Orthorhombic W4Ru2CoCu from first principles

This crystal was built from Ti4Ru2CoCu (Amm2; itself made from TiCo by substitution) by replacing Ti by W.

We optimised the atoms and lattice with plane-wave r2SCAN in VASP, keeping the symmetry. We then ran rev-vdW-DF2 (VASP) on the result. For comparison we relaxed it with PBEsol (Quantum ESPRESSO) and the machine-learned potential PET-OMat-S.

Computing times, on virtual CPUs of a shared Intel Xeon server
Method | k-points | One run
r2SCAN (VASP) | 12×7×7 | not given
r2SCAN (GPAW) | 12×7×7 | 9.1 min on 8 CPUs
PBEsol (Quantum ESPRESSO) | 12×7×7 | not given
rev-vdW-DF2 (VASP) | 12×7×7 | not given
TM (VASP) | 12×7×7 | not given
PET-OMat-S | n/a | under 1 s on 1 CPU
PBEsol+DMFT (w2dynamics) | 12×8×8 | not given
One run is the wall time to compute the 8-atom cell from scratch, at fixed geometry with those k-points, plus any analysis of its bands, orbitals and charges, which differs between methods. DMFT's k-points and times are for primitive cells, which can have fewer atoms, and one run covers its bands and all the iterations of its loop.

The cell's proportions changed by 37% as it relaxed. The properties listed below are for a state with no moment on Co. The density of states is a broadened average over interpolated bands, and can be 20% or more from the value at the Fermi level itself.

The crystal is orthorhombic (Amm2). Its primitive cell in JSON:
{"lattice_angstrom": [[2.7407, 0.0, 0.0], [0.0, 2.7006, 7.6327], [0.0, -2.7006, 7.6327]], "species": ["W", "W", "W", "W", "Co", "Cu", "Ru", "Ru"], "fractional": [[0.0, 0.5016, 0.0044], [0.0, 0.0044, 0.5016], [0.0, 0.7431, 0.2512], [0.0, 0.2512, 0.7431], [0.5, 0.3749, 0.3749], [0.5, 0.1244, 0.1244], [0.5, 0.6247, 0.6247], [0.5, 0.8757, 0.8757]]}

At 0 K, PET-OMat-S finds no imaginary vibration in a supercell of 32 atoms. In r2SCAN it is unstable against its elements.

Property | r2SCAN | PBEsol | PET-OMat-S | rev-vdW-DF2
Formation energy (eV/atom) | 0.188 | 0.125 | 0.135 | n/a
Volume per atom (Å³) | 14.12 | 13.87 | 14.36 | n/a
Bulk modulus (GPa) | n/a | n/a | 256 | n/a
Density of states at E_F (states/eV per atom) | 0.63 | 0.70 | n/a | 0.72

It has no band gap in r2SCAN, and the states at the Fermi level are mainly W d, Ru d and Co d. Dynamical mean-field theory (PBEsol+DMFT in w2dynamics; U = 7.3 eV and J = 0.88 eV on Co d; U = 4.7 eV and J = 0.62 eV on Ru d) describes the paramagnet at 600 K. Such results depend on U and J. The paramagnet is a Fermi liquid. It has a mass enhancement of 1.2 and no large unscreened d moment.